Relaxed structures: Hg2ZnTe3

Films of Hg2ZnTe3 were cut with (010) or (100) faces. Each has the bulk's composition, and bare surfaces. Indices refer to the conventional cell of the ordered crystal (Imm2). On the cubic axes of the simpler crystal in which Zn and Hg aren't told apart, (010) is of the type {110} and (100) is of the type {110}. The in-plane lattice was held at the bulk's, and all atoms relaxed.

The (010) surface of Hg2ZnTe3 (Imm2), 13.7 Å film, relaxed in PBE (VASP):
12
Lattice="4.5853 0 0 0 6.5102 0 0 0 24.3457" pbc="T T F"
Te 2.293 1.755 6.334
Hg 0 0.333 7.101
Zn 2.293 3.142 8.59
Te 0 4.609 8.801
Te 2.293 1.638 10.859
Hg 0 6.426 11.086
Hg 2.293 3.171 13.259
Te 0 4.894 13.487
Te 2.293 1.354 15.544
Zn 0 6.397 15.756
Hg 2.293 3.588 17.245
Te 0 5.01 18.012

The (100) surface of Hg2ZnTe3 (Imm2), 9.1 Å film, relaxed in PBE (VASP):
24
Lattice="13.7561 0 0 0 6.5102 0 0 0 19.8605" pbc="T T F"
Te 4.74 1.77 6.231
Te 9.016 1.77 6.231
Te 0 1.505 6.329
Hg 2.309 2.939 7.07
Hg 11.448 2.939 7.07
Zn 6.878 2.966 7.176
Hg 4.594 0.113 8.521
Hg 9.162 0.113 8.521
Zn 0 0.124 8.582
Te 2.191 5.088 8.881
Te 11.565 5.088 8.881
Te 6.878 4.88 8.96
Te 0 1.625 10.9
Te 4.687 1.833 10.979
Te 9.069 1.833 10.979
Hg 2.284 3.368 11.339
Zn 6.878 3.379 11.278
Hg 11.472 3.368 11.339
Zn 0 6.222 12.684
Hg 4.57 6.194 12.791
Hg 9.187 6.194 12.791
Te 6.878 4.76 13.531
Te 2.138 5.025 13.629
Te 11.618 5.025 13.629
